Relaxed structures: ZrTaC2

One point defect at a time was put into ZrTaC2: Zr vacancy; Ta vacancy; C interstitial. The perfect cell has 32 atoms. Its lattice was held, and the atoms relaxed.

ZrTaC2 (C2/m), relaxed in PBEsol:
{"group": "C2/m", "cell": {"a": 10.656, "b": 3.213, "c": 5.571, "beta": 100.16}, "sites": [["C", "2a", 0, 0, 0], ["C", "2d", 0, 0.5, 0.5], ["C", "4i", 0.2471, 0, 0.7641], ["Ta", "4i", 0.1228, 0.5, 0.8744], ["Zr", "4i", 0.1268, 0, 0.3742]]}

A neutral Zr vacancy in ZrTaC2 (C2/m), 32-atom cell, relaxed in PBEsol:
31
Lattice="-4.352 -1.6063 -5.4783 -5.3278 4.8189 0.0069 0.9758 6.4252 -5.4852" pbc="T T T"
Ta -4.751 6.363 -10.242
C -6.2 7.995 -9.709
Zr -7.711 6.471 -8.897
C -3.888 3.178 -8.186
C -3.893 6.466 -8.193
Zr -5.39 8.088 -7.557
Zr -5.3 4.826 -7.538
C -6.824 3.209 -6.767
C -6.818 6.451 -6.779
C -1.492 4.822 -6.705
Ta -2.907 3.247 -6.194
Ta -2.915 6.417 -6.208
Ta -8.254 4.777 -6.126
C -4.349 1.579 -5.474
C -4.34 4.826 -5.49
C -4.349 8.051 -5.474
Ta -5.843 3.203 -4.791
Ta -5.774 6.466 -4.807
Ta -0.398 4.853 -4.747
C -1.894 3.207 -4.174
C -7.169 4.851 -4.231
C -1.867 6.43 -4.167
Zr -3.387 1.561 -3.437
Zr -3.371 4.818 -3.431
C -4.864 3.216 -2.758
C -4.84 6.417 -2.742
Zr -6.372 4.787 -2.095
Zr -1.001 3.181 -2.039
C -2.47 1.582 -1.31
Ta -3.896 3.231 -0.632
C -5.323 4.817 -0.01

A neutral Ta vacancy in ZrTaC2 (C2/m), 32-atom cell, relaxed in PBEsol:
31
Lattice="-4.352 -1.6063 -5.4783 -5.3278 4.8189 0.0069 0.9758 6.4252 -5.4852" pbc="T T T"
C -3.431 4.884 -10.927
Ta -4.876 6.478 -10.303
C -6.186 8.031 -9.588
Zr -2.391 4.808 -8.942
Zr -7.708 6.447 -8.921
C -3.86 3.216 -8.23
C -3.839 6.442 -8.191
Zr -5.314 4.852 -7.535
Zr -5.275 8.063 -7.483
C -6.776 3.301 -6.804
C -1.474 4.812 -6.766
C -6.82 6.434 -6.772
Ta -2.912 3.212 -6.169
Ta -8.246 4.761 -6.163
Ta -2.88 6.475 -6.162
C -4.367 1.605 -5.49
C -4.341 4.831 -5.483
C -4.426 7.954 -5.425
Ta -5.845 3.175 -4.822
Ta -0.425 4.829 -4.794
Ta -5.806 6.398 -4.778
C -1.9 3.205 -4.171
C -7.233 4.805 -4.184
C -1.889 6.442 -4.184
Zr -3.377 1.615 -3.403
Zr -3.383 4.801 -3.422
C -4.891 3.211 -2.889
C -4.84 6.411 -2.729
Zr -1.013 3.207 -2.043
Zr -6.251 4.763 -2.029
C -2.421 1.525 -1.307

A neutral C interstitial in ZrTaC2 (C2/m), 32-atom cell, relaxed in PBEsol:
33
Lattice="-4.352 -1.6063 -5.4783 -5.3278 4.8189 0.0069 0.9758 6.4252 -5.4852" pbc="T T T"
Ta -4.793 6.454 -10.247
C -6.219 8.035 -9.656
Zr -2.37 4.847 -8.895
Zr -7.717 6.454 -8.87
C -3.876 3.279 -8.217
C -3.849 6.44 -8.218
Zr -5.33 4.875 -7.529
Zr -5.324 8.071 -7.52
C -1.459 4.871 -6.776
C -6.782 6.541 -6.751
C -7 3.271 -6.671
Ta -2.929 3.324 -6.158
Ta -2.901 6.406 -6.166
Ta -8.214 5.183 -6.05
C -9.471 3.261 -5.549
C -4.368 4.87 -5.469
C -4.379 1.724 -5.438
C -4.354 8.018 -5.433
Ta -5.748 3.257 -4.755
Ta -0.48 4.848 -4.774
Ta -5.768 6.51 -4.764
C -1.89 3.301 -4.17
C -7.222 4.898 -4.158
C -1.862 6.451 -4.175
Zr -3.363 1.676 -3.392
Zr -3.405 4.887 -3.422
C -4.867 3.165 -2.79
C -4.884 6.587 -2.769
Zr -6.273 4.863 -2.076
Zr -0.989 3.269 -2.045
C -2.407 1.575 -1.276
C -4.139 4.87 -1.212
Ta -3.857 2.941 -0.592
